Relaxed structures: AgGaSeTe

The amount of Cu in AgGaSeTe was varied, by putting it in place of one Ag atom in cells of 32 and 16 atoms. In each cell the atoms and the lattice relaxed.

AgGaSeTe (I212121), relaxed in HSE06 (our DFT code):
{"group": "I2_12_12_1", "cell": {"a": 6.123, "b": 6.32, "c": 11.556}, "sites": [["Ag", "4c", 0, 0.25, 0.6125], ["Ga", "4c", 0, 0.25, 0.118], ["Se", "4b", 0.25, 0.0387, 0], ["Te", "4a", 0.2332, 0.5, 0.25]]}

AgGaSeTe (I212121), relaxed in LDA (CP2K):
{"group": "I2_12_12_1", "cell": {"a": 5.975, "b": 6.138, "c": 11.545}, "sites": [["Ag", "4c", 0, 0.25, 0.6088], ["Ga", "4c", 0, 0.25, 0.1191], ["Se", "4b", 0.25, 0.0299, 0], ["Te", "4a", 0.2424, 0.5, 0.25]]}

Cu substituting for Ag in AgGaSeTe (I212121), 12.5% Cu, relaxed in HSE06 (our DFT code):
32
Lattice="6.0836 -6.2581 0 6.09 6.2644 0 -6.0868 -0.0032 11.5701" pbc="T T T"
Se 7.53 -3.297 0.106
Se 4.642 0.173 0.106
Cu 6.086 -1.562 1.346
Ga 9.131 1.57 1.345
Ag 6.089 4.699 1.286
Ga 3.044 1.567 1.385
Te 4.512 -3.059 2.794
Te 7.66 -0.065 2.794
Te 1.609 0.005 2.904
Te 4.48 3.128 2.904
Ga 3.069 -1.565 4.399
Ga 3.02 4.698 4.399
Ag 6.118 1.52 4.454
Ag -0.03 1.614 4.454
Se 1.531 -2.905 5.747
Se -1.533 -0.225 5.747
Se 4.575 -0.242 5.797
Se 1.513 3.375 5.797
Ag 3.041 -4.694 7.079
Ga -0.001 -1.565 7.114
Ag 3.044 1.567 7.077
Ga 6.086 -1.562 7.194
Te -1.427 -3.117 8.661
Te 1.426 -0.014 8.661
Te 7.519 0.024 8.713
Te -1.431 3.11 8.713
Ga -0.002 -4.653 10.226
Ga 0.001 1.523 10.226
Ag 2.996 -1.6 10.301
Ag -2.998 -1.53 10.301
Se 4.56 0.238 11.547
Se 1.528 2.896 11.547

Cu substituting for Ag in AgGaSeTe (I212121), 12.5% Cu, relaxed in PBEsol (our DFT code):
32
Lattice="5.9853 -6.1236 0 5.9969 6.1349 0 -5.9911 -0.0056 11.5882" pbc="T T T"
Se 7.395 -3.157 0.116
Se 4.584 0.103 0.116
Cu 5.99 -1.527 1.318
Ag 5.995 4.603 1.271
Ga 2.997 1.535 1.396
Ga 8.988 1.541 1.356
Te 4.491 -2.985 2.791
Te 7.488 -0.068 2.791
Te 1.534 0.006 2.909
Te 4.46 3.064 2.909
Ga 3.024 -1.53 4.397
Ga 2.97 4.601 4.397
Ag 6.027 1.483 4.475
Ag -0.033 1.587 4.475
Se 1.507 -2.896 5.751
Se -1.51 -0.169 5.751
Se 4.506 -0.186 5.807
Se 1.488 3.256 5.807
Ag 2.991 -4.594 7.075
Ga -0.001 -1.532 7.127
Ag 2.997 1.535 7.069
Ga 5.99 -1.527 7.221
Te 1.452 -6.103 8.733
Te -1.457 -3.046 8.671
Te 1.454 -0.019 8.671
Te -1.455 3.039 8.733
Ga -0.007 -4.544 10.236
Ga 0.004 1.479 10.236
Ag 2.951 -1.565 10.341
Ag -2.953 -1.5 10.341
Se 4.489 0.187 11.563
Se 1.505 2.883 11.563

Cu substituting for Ag in AgGaSeTe (I212121), 12.5% Cu, relaxed in r2SCAN (our DFT code):
32
Lattice="6.0541 -6.2334 0 6.0663 6.2453 0 -6.0602 -0.006 11.5487" pbc="T T T"
Se 7.482 -3.257 0.118
Se 4.635 0.149 0.118
Cu 6.059 -1.554 1.332
Ga 9.092 1.569 1.345
Ag 6.065 4.685 1.26
Ga 3.032 1.563 1.389
Te 4.511 -3.039 2.78
Te 7.607 -0.069 2.78
Te 1.582 0.009 2.899
Te 4.481 3.117 2.899
Ga 3.057 -1.555 4.383
Ga 3.006 4.681 4.383
Ag 6.1 1.51 4.467
Ag -0.036 1.615 4.467
Se 1.525 -2.9 5.731
Se -1.528 -0.22 5.731
Se 4.557 -0.235 5.788
Se 1.506 3.36 5.788
Ag 3.026 -4.677 7.04
Ag 3.032 1.563 7.038
Ga -0.002 -1.56 7.102
Ga 6.059 -1.554 7.194
Te -1.442 -3.103 8.64
Te 1.439 -0.017 8.64
Te 7.503 0.033 8.701
Te -1.44 3.093 8.701
Ga -0.005 -4.625 10.203
Ga 0.002 1.505 10.203
Ag 2.986 -1.594 10.307
Ag -2.989 -1.526 10.307
Se 4.543 0.237 11.522
Se 1.52 2.889 11.522

Cu substituting for Ag in AgGaSeTe (I212121), 12.5% Cu, relaxed in LDA (CP2K):
32
Lattice="5.9449 -6.0799 0 5.9552 6.09 0 -5.9501 -0.0051 11.5375" pbc="T T T"
Se 7.345 -3.131 0.113
Se 4.552 0.098 0.113
Ag 5.954 4.569 1.246
Cu 5.949 -1.516 1.301
Ga 2.976 1.524 1.386
Ga 8.926 1.529 1.355
Te 4.461 -2.966 2.782
Te 7.437 -0.067 2.782
Te 1.52 0.009 2.894
Te 4.433 3.039 2.894
Ga 3.001 -1.517 4.373
Ga 2.952 4.565 4.373
Ag 5.987 1.475 4.479
Ag -0.035 1.573 4.479
Se 1.497 -2.875 5.728
Se -1.5 -0.168 5.728
Se 4.476 -0.183 5.78
Se 1.477 3.23 5.78
Ag 2.971 -4.561 7.022
Ag 2.976 1.524 7.018
Ga -0.001 -1.521 7.101
Ga 5.949 -1.516 7.19
Te -1.452 -3.023 8.634
Te 1.449 -0.019 8.634
Te 1.445 -6.058 8.692
Te -1.447 3.015 8.692
Ga -0.006 -4.51 10.186
Ga 0.004 1.467 10.186
Ag 2.937 -1.552 10.315
Ag -2.94 -1.491 10.315
Se 4.46 0.185 11.514
Se 1.493 2.863 11.514

Cu substituting for Ag in AgGaSeTe (I212121), 25% Cu, relaxed in HSE06 (our DFT code):
16
Lattice="-3.0171 3.0974 -5.7951 3.0171 -3.0974 -5.7951 -6.0537 -6.2139 0" pbc="T T T"
Te -4.48 -6.192 -8.687
Te -1.579 -3.124 -8.687
Ga -3.018 -7.715 -7.163
Ga -3.041 -1.601 -7.163
Ag 0.012 -4.732 -7.093
Ag -6.07 -4.584 -7.093
Se 1.513 -2.87 -5.832
Se -1.518 -0.232 -5.832
Se -1.589 -6.363 -5.702
Se -4.47 -2.954 -5.702
Cu -3.029 -4.658 -4.456
Ag -3.02 1.546 -4.518
Ga -6.046 -1.561 -4.409
Ga -0.002 -1.551 -4.438
Te -4.595 -6.123 -2.974
Te -1.464 -3.193 -2.974

Cu substituting for Ag in AgGaSeTe (I212121), 25% Cu, relaxed in PBEsol (our DFT code):
16
Lattice="-2.9681 3.0302 -5.8021 2.9681 -3.0302 -5.8021 -5.9653 -6.0887 0" pbc="T T T"
Te -4.468 -6.062 -8.701
Te -1.504 -3.064 -8.701
Ga -2.977 -7.542 -7.178
Ga -2.996 -1.584 -7.178
Ag 0.016 -4.638 -7.083
Ag -5.988 -4.488 -7.083
Se 1.487 -2.852 -5.844
Se -1.494 -0.186 -5.844
Se -1.581 -6.163 -5.7
Se -4.392 -2.963 -5.7
Cu -2.986 -4.563 -4.481
Ag -2.972 1.512 -4.545
Ga -5.954 -1.533 -4.408
Ga -0.004 -1.519 -4.431
Te -4.481 -5.989 -2.978
Te -1.492 -3.137 -2.978

Cu substituting for Ag in AgGaSeTe (I212121), 25% Cu, relaxed in r2SCAN (our DFT code):
16
Lattice="-2.9989 3.0794 -5.7915 2.9989 -3.0794 -5.7915 -6.0296 -6.1899 0" pbc="T T T"
Te -4.488 -6.159 -8.686
Te -1.549 -3.118 -8.686
Ga -3.01 -7.662 -7.164
Ga -3.028 -1.615 -7.164
Ag 0.026 -4.714 -7.064
Ag -6.063 -4.563 -7.064
Se 1.507 -2.852 -5.834
Se -1.515 -0.235 -5.834
Se -1.597 -6.304 -5.69
Se -4.441 -2.973 -5.69
Cu -3.019 -4.639 -4.46
Ag -3.003 1.536 -4.544
Ga -6.018 -1.559 -4.403
Ga -0.004 -1.544 -4.428
Te -4.561 -6.085 -2.976
Te -1.477 -3.192 -2.976

Cu substituting for Ag in AgGaSeTe (I212121), 25% Cu, relaxed in LDA (CP2K):
16
Lattice="-2.9499 3.0099 -5.7742 2.9499 -3.0099 -5.7742 -5.9276 -6.0469 0" pbc="T T T"
Te -4.442 -6.019 -8.662
Te -1.493 -3.044 -8.662
Ga -2.959 -7.489 -7.147
Ga -2.975 -1.575 -7.147
Ag 0.017 -4.601 -7.03
Ag -5.952 -4.462 -7.03
Se 1.477 -2.832 -5.815
Se -1.484 -0.185 -5.815
Se -1.571 -6.118 -5.675
Se -4.364 -2.946 -5.675
Cu -2.967 -4.532 -4.471
Ag -2.953 1.502 -4.543
Ga -5.917 -1.522 -4.391
Ga -0.003 -1.508 -4.404
Te -4.453 -5.949 -2.96
Te -1.482 -3.115 -2.96
